Crystal record: MgSc2FeSn3 (Pnma)

The starting structure is that of Sc3RhSi3 (Pnma), with Rh replaced by Fe, the Sc on one of its sites replaced by Mg, and Si replaced by Sn.

VASP relaxed the atoms and the lattice in PBE, with PBE PAW potentials (Mg, Sc_sv, Fe_pv, Sn_d), a 520 eV cutoff, Gaussian smearing of 0.1 eV and 2×6×3 k-points along the computed cell's own vectors. The spins are collinear and spin–orbit coupling is left out, so no moment has an orbital part. An atom's moment is the part within a sphere round it, so the atoms' moments needn't add up to the cell's. In a test, such moments on V to Ni lay typically 0.2 to 0.4 μB from measured ordered moments. In a test, a search of spin orders like the one below ended with antiparallel spins for three in four known antiferromagnets, and with parallel ones for seven in eight ferromagnets.

Computing times, on virtual CPUs of a shared Intel Xeon server
Method | k-points | Work | Runs | Total CPU time
PBE (VASP) | 2×6×3 | 1 cell of 28 atoms, relaxed | 8 | 17 h
A total includes any relaxation, mostly from another method's geometry, and further runs for band edges, spin states, other properties or references, whose cells and meshes can differ.

The PBE formation energy is against the pure elements, each relaxed by the same method, and has no fitted corrections. In a test on known compounds, such values lay typically 0.05 eV per atom from measured enthalpies, and over 0.18 in one case of ten. It doesn't show whether the crystal is stable against other compounds.

Net spin moment of the 28-atom cell: PBE gives 0.00 μB
Formation energy: PBE gives −0.269 eV/atom
Volume: PBE gives 22.12 Å³ per atom

In PBE the state given has antiparallel spins that cancel, and no gap or one of under 0.1 eV. Its spins started with sizes of 3 μB on Fe. The crystal was first relaxed from a start with parallel spins, and two other patterns of signs were then tried at that geometry. The lower lay 44 meV per atom of Fe below the first state, so it was relaxed in its turn and is the one given. The first had parallel spins, with a net moment of 7.31 μB for this cell. An order that wasn't tried may lie lower. The relaxation kept the symmetry of the atoms and their starting spins. Any distortions of under 0.02 Å were then averaged out.

The crystal is orthorhombic (Pnma). Its 28-atom cell in fractional coordinates:
a, b, c = 12.846, 4.461, 10.809 Å; α, β, γ = 90°, 90°, 90°
Mg 0.5236 0.25 0.3861
Mg 0.0236 0.25 0.1139
Mg 0.4764 0.75 0.6139
Mg 0.9764 0.75 0.8861
Sc 0.0787 0.25 0.4205
Sc 0.5787 0.25 0.0795
Sc 0.9213 0.75 0.5795
Sc 0.4213 0.75 0.9205
Sc 0.2895 0.25 0.1487
Sc 0.7895 0.25 0.3513
Sc 0.7105 0.75 0.8513
Sc 0.2105 0.75 0.6487
Fe 0.1506 0.25 0.9004
Fe 0.6506 0.25 0.5996
Fe 0.8494 0.75 0.0996
Fe 0.3494 0.75 0.4004
Sn 0.3105 0.25 0.499
Sn 0.8105 0.25 0.001
Sn 0.6895 0.75 0.501
Sn 0.1895 0.75 0.999
Sn 0.3239 0.25 0.7814
Sn 0.8239 0.25 0.7186
Sn 0.6761 0.75 0.2186
Sn 0.1761 0.75 0.2814
Sn 0.0564 0.25 0.6896
Sn 0.5564 0.25 0.8104
Sn 0.9436 0.75 0.3104
Sn 0.4436 0.75 0.1897

Spin moments in μB, in the same order of atoms:
PBE: 0.01 −0.01 0.01 −0.01 0.01 −0.01 0.01 −0.01 −0.03 0.03 −0.03 0.03 1.93 −1.93 1.93 −1.93 0.03 −0.03 0.03 −0.03 −0.01 0.01 −0.01 0.01 −0.02 0.02 −0.02 0.02